Relaxed structures: Pb3Ge5

In Pb3Ge5, every Ge atom was replaced by Si, Ga or In. Each began in the structure of Pb3Ge5, and the atoms and the lattice relaxed within its symmetry.

Pb3Ga5 (C222), unstable to distortion according to a learned potential, relaxed in r2SCAN (VASP):
{"group": "C222", "cell": {"a": 3.322, "b": 6.19, "c": 18.674}, "sites": [["Ga", "2a", 0, 0, 0], ["Ga", "4j", 0, 0.5, 0.207], ["Ga", "4k", 0.25, 0.25, 0.1034], ["Pb", "2d", 0, 0, 0.5], ["Pb", "4k", 0.25, 0.25, 0.6624]]}

Pb3Ga5 (C222), unstable to distortion according to a learned potential, relaxed in PBEsol (VASP):
{"group": "C222", "cell": {"a": 3.21, "b": 6.153, "c": 18.761}, "sites": [["Ga", "2a", 0, 0, 0], ["Ga", "4j", 0, 0.5, 0.2102], ["Ga", "4k", 0.25, 0.25, 0.1047], ["Pb", "2d", 0, 0, 0.5], ["Pb", "4k", 0.25, 0.25, 0.6585]]}

Pb3Ga5 (C222), unstable to distortion according to a learned potential, relaxed in LDA (CP2K):
{"group": "C222", "cell": {"a": 3.15, "b": 6.163, "c": 18.394}, "sites": [["Ga", "2a", 0, 0, 0], ["Ga", "4j", 0, 0.5, 0.2109], ["Ga", "4k", 0.25, 0.25, 0.1052], ["Pb", "2d", 0, 0, 0.5], ["Pb", "4k", 0.25, 0.25, 0.658]]}

Pb3In5 (C222), unstable to distortion according to a learned potential, relaxed in PBEsol (VASP):
{"group": "C222", "cell": {"a": 3.298, "b": 6.032, "c": 22.116}, "sites": [["In", "2a", 0, 0, 0], ["In", "4j", 0, 0.5, 0.2399], ["In", "4k", 0.25, 0.25, 0.1196], ["Pb", "2d", 0, 0, 0.5], ["Pb", "4k", 0.25, 0.25, 0.6336]]}

Pb3In5 (C222), unstable to distortion according to a learned potential, relaxed in LDA (CP2K):
{"group": "C222", "cell": {"a": 3.248, "b": 5.979, "c": 21.808}, "sites": [["In", "2a", 0, 0, 0], ["In", "4j", 0, 0.5, 0.2409], ["In", "4k", 0.25, 0.25, 0.1202], ["Pb", "2d", 0, 0, 0.5], ["Pb", "4k", 0.25, 0.25, 0.6327]]}

Pb3Si5 (C222), held on the lattice of Pb3Ge5, relaxed in r2SCAN (VASP):
{"group": "C222", "cell": {"a": 3.172, "b": 7.091, "c": 17.081}, "sites": [["Pb", "2d", 0, 0, 0.5], ["Pb", "4k", 0.25, 0.25, 0.6814], ["Si", "2a", 0, 0, 0], ["Si", "4j", 0, 0.5, 0.1845], ["Si", "4k", 0.25, 0.25, 0.0969]]}

Pb3Si5 (C222), held on the lattice of Pb3Ge5, relaxed in PBEsol (VASP):
{"group": "C222", "cell": {"a": 3.109, "b": 7.032, "c": 17.094}, "sites": [["Pb", "2d", 0, 0, 0.5], ["Pb", "4k", 0.25, 0.25, 0.6799], ["Si", "2a", 0, 0, 0], ["Si", "4j", 0, 0.5, 0.1855], ["Si", "4k", 0.25, 0.25, 0.0964]]}

Pb3Si5 (C222), held on the lattice of Pb3Ge5, relaxed in LDA (CP2K):
{"group": "C222", "cell": {"a": 3.062, "b": 7.026, "c": 16.722}, "sites": [["Pb", "2d", 0, 0, 0.5], ["Pb", "4k", 0.25, 0.25, 0.6762], ["Si", "2a", 0, 0, 0], ["Si", "4j", 0, 0.5, 0.1893], ["Si", "4k", 0.25, 0.25, 0.0986]]}
